Relaxed structures: Ta2TiVC4

Biaxial strain was applied to Ta2TiVC4 in the (010) plane. Positive strain is tensile. Indices refer to the conventional cell of the ordered crystal (Pmmm). On the tetragonal axes of the simpler crystal in which Ti and V aren't told apart, (010) is of the type {001}. The atoms and the rest of the lattice relaxed, so that the only stress is the imposed one.

Ta2TiVC4 (Pmmm), -1.6% biaxial strain in the (010) plane, relaxed in PBEsol (GPAW):
{"group": "Pmmm", "cell": {"a": 3.026, "b": 4.366, "c": 6.055}, "sites": [["C", "1e", 0, 0.5, 0], ["C", "1g", 0, 0.5, 0.5], ["C", "2s", 0.5, 0, 0.2532], ["Ta", "2t", 0.5, 0.5, 0.2523], ["Ti", "1a", 0, 0, 0], ["V", "1c", 0, 0, 0.5]]}

Ta2TiVC4 (Pmmm), -0.8% biaxial strain in the (010) plane, relaxed in PBEsol (GPAW):
{"group": "Pmmm", "cell": {"a": 3.05, "b": 4.355, "c": 6.105}, "sites": [["C", "1e", 0, 0.5, 0], ["C", "1g", 0, 0.5, 0.5], ["C", "2s", 0.5, 0, 0.2529], ["Ta", "2t", 0.5, 0.5, 0.2527], ["Ti", "1a", 0, 0, 0], ["V", "1c", 0, 0, 0.5]]}

Ta2TiVC4 (Pmmm), +0.8% biaxial strain in the (010) plane, relaxed in PBEsol (GPAW):
{"group": "Pmmm", "cell": {"a": 3.1, "b": 4.332, "c": 6.203}, "sites": [["C", "1e", 0, 0.5, 0], ["C", "1g", 0, 0.5, 0.5], ["C", "2s", 0.5, 0, 0.2524], ["Ta", "2t", 0.5, 0.5, 0.2534], ["Ti", "1a", 0, 0, 0], ["V", "1c", 0, 0, 0.5]]}

Ta2TiVC4 (Pmmm), +1.6% biaxial strain in the (010) plane, relaxed in PBEsol (GPAW):
{"group": "Pmmm", "cell": {"a": 3.124, "b": 4.322, "c": 6.252}, "sites": [["C", "1e", 0, 0.5, 0], ["C", "1g", 0, 0.5, 0.5], ["C", "2s", 0.5, 0, 0.252], ["Ta", "2t", 0.5, 0.5, 0.2539], ["Ti", "1a", 0, 0, 0], ["V", "1c", 0, 0, 0.5]]}

Ta2TiVC4 (Pmmm), +1.6% biaxial strain in the (010) plane, other dimensions held, relaxed in PBEsol (GPAW):
{"group": "Pmmm", "cell": {"a": 3.124, "b": 4.344, "c": 6.252}, "sites": [["C", "1e", 0, 0.5, 0], ["C", "1g", 0, 0.5, 0.5], ["C", "2s", 0.5, 0, 0.2521], ["Ta", "2t", 0.5, 0.5, 0.2538], ["Ti", "1a", 0, 0, 0], ["V", "1c", 0, 0, 0.5]]}
